Relaxed structures: PdNiAuAg

The amount of Cu in PdNiAuAg was varied, by putting it in place of one Pd atom in cells of 36, 24 and 16 atoms. In each cell the atoms and the lattice relaxed.

Cu substituting for Pd in PdNiAuAg (Cm), 11.1% Cu, spin-polarized, relaxed in PBE:
36
Lattice="0 -8.4744 0 -5.6536 4.2372 4.766 -8.41 0 -4.4869" pbc="T T T"
Pd -6.235 -7.056 -3.312
Pd -6.236 -4.237 -3.313
Pd -6.235 -1.419 -3.312
Ni -4.263 -5.645 -2.263
Ni -4.263 -2.829 -2.263
Ni -4.279 0 -2.256
Ni -8.931 -7.052 -2.178
Ni -8.934 -4.237 -2.182
Ni -8.931 -1.423 -2.178
Ag -6.863 0 -1.062
Ag -6.867 -5.639 -1.048
Ag -11.522 -4.237 -0.968
Ag -6.867 -2.835 -1.048
Ag -11.535 -1.417 -0.974
Ag -11.535 1.417 -0.974
Au -4.654 -7.059 0.11
Au -4.698 -4.237 0.141
Au -4.654 -1.415 0.11
Au -9.347 0 0.215
Au -14.037 -4.237 0.29
Au -9.329 -2.838 0.251
Au -14.048 -1.413 0.268
Au -14.048 1.413 0.268
Au -9.329 2.838 0.251
Pd -2.493 -5.65 1.253
Cu -7.185 -4.237 1.341
Pd -2.493 -2.824 1.253
Pd -2.488 0 1.257
Pd -7.166 -1.431 1.357
Pd -7.166 1.431 1.357
Ni -5.215 -5.609 2.4
Ni -5.215 -2.866 2.4
Ni -5.2 0 2.393
Ag -7.825 -2.85 3.557
Ag -7.849 0 3.593
Ag -7.825 2.85 3.557

Cu substituting for Pd in PdNiAuAg (Cm), 16.7% Cu, spin-polarized, relaxed in PBE:
24
Lattice="3.7181 4.2347 4.5614 3.7181 -4.2347 4.5614 5.6613 -4.2347 -4.758" pbc="T T T"
Ni 5.118 -2.853 -2.448
Ag 7.211 -4.235 -1.356
Ag 7.198 -1.403 -1.344
Au 4.722 -4.235 -0.076
Au 4.73 -1.399 -0.057
Au 9.368 0 -0.146
Cu 6.874 0 1.046
Pd 6.89 -5.668 1.06
Pd 6.89 -2.802 1.06
Pd 2.192 -1.417 1.155
Ni 8.848 -4.235 2.11
Ni 8.836 -1.382 2.114
Ni 4.162 -2.826 2.212
Ni 4.144 0 2.214
Ag 10.916 -2.832 3.217
Ag 6.232 -4.235 3.306
Ag 6.249 -1.389 3.268
Ag 6.249 1.389 3.268
Au 8.448 -2.836 4.504
Au 3.749 -1.414 4.579
Au 3.749 1.414 4.579
Pd 5.91 -2.817 5.717
Pd 5.916 0 5.72
Ni 7.88 -1.408 6.774

Cu substituting for Pd in PdNiAuAg (Cm), 25% Cu, spin-polarized, relaxed in PBE:
16
Lattice="3.7201 -1.408 4.5588 4.6858 4.2238 -0.0931 -0.9647 5.6305 4.6506" pbc="T T T"
Pd 2.185 1.411 1.15
Ni 4.158 2.816 2.219
Ni 4.15 5.666 2.213
Ag 6.224 4.233 3.312
Ag 1.558 2.817 3.41
Ag 1.563 5.65 3.355
Au 3.717 1.412 4.601
Au 3.763 4.238 4.615
Au 3.767 7.021 4.611
Au -0.937 5.624 4.659
Pd 5.923 2.828 5.706
Cu 5.914 5.632 5.701
Pd 1.23 4.208 5.805
Ni 3.182 2.778 6.867
Ni 3.173 5.632 6.878
Ag 5.272 7.012 7.919
